Relaxed structures: InGaAlP3

A uniaxial stress strained InGaAlP3 along [1-100]. Positive strain is tensile. Indices refer to the conventional cell of the ordered crystal (P3m1). The atoms and the rest of the lattice relaxed, so that the only stress is the imposed one.

InGaAlP3 (P3m1), -0.75% uniaxial strain along [1-100], relaxed in PBE (VASP):
{"group": "Cm", "cell": {"a": 6.873, "b": 4.008, "c": 9.822, "beta": 90.18}, "sites": [["Al", "2a", 0.3331, 0, 0.673], ["Ga", "2a", 0.4998, 0.5, 0.9933], ["In", "2a", 0.166, 0.5, 0.3354], ["P", "2a", 0.0004, 0, 0.235], ["P", "2a", 0.1671, 0.5, 0.5977], ["P", "2a", 0.3336, 0, 0.9156]]}

InGaAlP3 (P3m1), -1.5% uniaxial strain along [1-100], relaxed in PBE (VASP):
{"group": "Cm", "cell": {"a": 6.821, "b": 4.018, "c": 9.834, "beta": 90.37}, "sites": [["Al", "2a", 0.3329, 0, 0.6732], ["Ga", "2a", 0.4995, 0.5, 0.9935], ["In", "2a", 0.1654, 0.5, 0.3356], ["P", "2a", 0.0008, 0, 0.2347], ["P", "2a", 0.1675, 0.5, 0.5975], ["P", "2a", 0.3339, 0, 0.9155]]}

InGaAlP3 (P3m1), -2.25% uniaxial strain along [1-100], relaxed in PBE (VASP):
{"group": "Cm", "cell": {"a": 6.77, "b": 4.029, "c": 9.846, "beta": 90.57}, "sites": [["Al", "2a", 0.3325, 0, 0.6734], ["Ga", "2a", 0.499, 0.5, 0.9936], ["In", "2a", 0.1649, 0.5, 0.3359], ["P", "2a", 0.0014, 0, 0.2345], ["P", "2a", 0.168, 0.5, 0.5973], ["P", "2a", 0.3341, 0, 0.9153]]}

InGaAlP3 (P3m1), -2.25% uniaxial strain along [1-100], other dimensions held, relaxed in PBE (VASP):
{"group": "Cm", "cell": {"a": 6.769, "b": 3.998, "c": 9.81, "beta": 90.0}, "sites": [["Al", "2a", 0.333, 0, 0.6734], ["Ga", "2a", 0.4989, 0.5, 0.9935], ["In", "2a", 0.1645, 0.5, 0.3361], ["P", "2a", 0.001, 0, 0.2343], ["P", "2a", 0.1684, 0.5, 0.5974], ["P", "2a", 0.3341, 0, 0.9154]]}
